Relaxed structures: Ca4HfGe3O12

In Ca4HfGe3O12, every Ca atom was replaced by Mg, Sr or Ba. Each began in the structure of Ca4HfGe3O12, and the atoms and the lattice relaxed within its symmetry.

Ca4HfGe3O12 (P-1), relaxed in PBEsol:
{"group": "P-1", "cell": {"a": 5.338, "b": 5.413, "c": 7.597, "alpha": 89.52, "beta": 89.8, "gamma": 89.96}, "sites": [["Ca", "2i", 0.011, 0.4607, 0.2601], ["Ca", "2i", 0.4927, 0.9537, 0.2588], ["Ge", "1b", 0, 0, 0.5], ["Ge", "1e", 0.5, 0.5, 0], ["Ge", "1h", 0.5, 0.5, 0.5], ["Hf", "1a", 0, 0, 0], ["O", "2i", 0.0741, 0.9821, 0.7365], ["O", "2i", 0.2136, 0.7143, 0.4575], ["O", "2i", 0.2144, 0.6918, 0.0393], ["O", "2i", 0.2879, 0.215, 0.4572], ["O", "2i", 0.3108, 0.2136, 0.0389], ["O", "2i", 0.4177, 0.4784, 0.7447]]}

Mg4HfGe3O12 (P-1), relaxed in r2SCAN:
{"group": "P-1", "cell": {"a": 5.026, "b": 5.224, "c": 7.402, "alpha": 92.03, "beta": 90.45, "gamma": 90.16}, "sites": [["Ge", "1b", 0, 0, 0.5], ["Ge", "1e", 0.5, 0.5, 0], ["Ge", "1h", 0.5, 0.5, 0.5], ["Hf", "1a", 0, 0, 0], ["Mg", "2i", 0.0151, 0.4469, 0.7341], ["Mg", "2i", 0.4897, 0.9431, 0.7362], ["O", "2i", 0.1217, 0.9406, 0.265], ["O", "2i", 0.192, 0.6672, 0.9336], ["O", "2i", 0.1943, 0.7019, 0.5661], ["O", "2i", 0.3073, 0.2023, 0.5652], ["O", "2i", 0.3398, 0.1913, 0.9337], ["O", "2i", 0.3722, 0.4397, 0.2561]]}

Sr4HfGe3O12 (started in P-1), relaxed in r2SCAN:
{"group": "P4/m", "cell": {"a": 5.479, "c": 7.79}, "sites": [["Ge", "1b", 0, 0, 0.5], ["Ge", "1c", 0.5, 0.5, 0], ["Ge", "1d", 0.5, 0.5, 0.5], ["Hf", "1a", 0, 0, 0], ["O", "2g", 0, 0, 0.2634], ["O", "2h", 0.5, 0.5, 0.2571], ["O", "4j", 0.2358, 0.7118, 0], ["O", "4k", 0.2443, 0.2557, 0.5], ["Sr", "4i", 0, 0.5, 0.2615]]}

Ba4HfGe3O12 (started in P4/mmm), relaxed in r2SCAN:
{"group": "Cmmm", "cell": {"a": 7.95, "b": 7.95, "c": 7.974}, "sites": [["Ba", "8m", 0.25, 0.25, 0.2589], ["Ge", "2b", 0, 0.5, 0], ["Ge", "2c", 0, 0.5, 0.5], ["Ge", "2d", 0, 0, 0.5], ["Hf", "2a", 0, 0, 0], ["O", "4g", 0.2378, 0.5, 0], ["O", "4h", 0.2489, 0, 0.5], ["O", "4i", 0, 0.2622, 0], ["O", "4j", 0, 0.2485, 0.5], ["O", "4k", 0, 0, 0.262], ["O", "4l", 0, 0.5, 0.2609]]}

Sr4HfGe3O12 (P-1), held on the lattice of Ca4HfGe3O12, relaxed in PBEsol:
{"group": "P-1", "cell": {"a": 5.338, "b": 5.413, "c": 7.597, "alpha": 89.52, "beta": 89.8, "gamma": 89.96}, "sites": [["Ge", "1b", 0, 0, 0.5], ["Ge", "1e", 0.5, 0.5, 0], ["Ge", "1h", 0.5, 0.5, 0.5], ["Hf", "1a", 0, 0, 0], ["O", "2i", 0.0047, 0.983, 0.2631], ["O", "2i", 0.2239, 0.7017, 0.9891], ["O", "2i", 0.2427, 0.2583, 0.493], ["O", "2i", 0.2583, 0.7574, 0.5123], ["O", "2i", 0.2982, 0.2253, 0.0067], ["O", "2i", 0.4942, 0.5216, 0.2548], ["Sr", "2i", 0.0017, 0.5017, 0.2606], ["Sr", "2i", 0.4987, 0.0003, 0.7387]]}
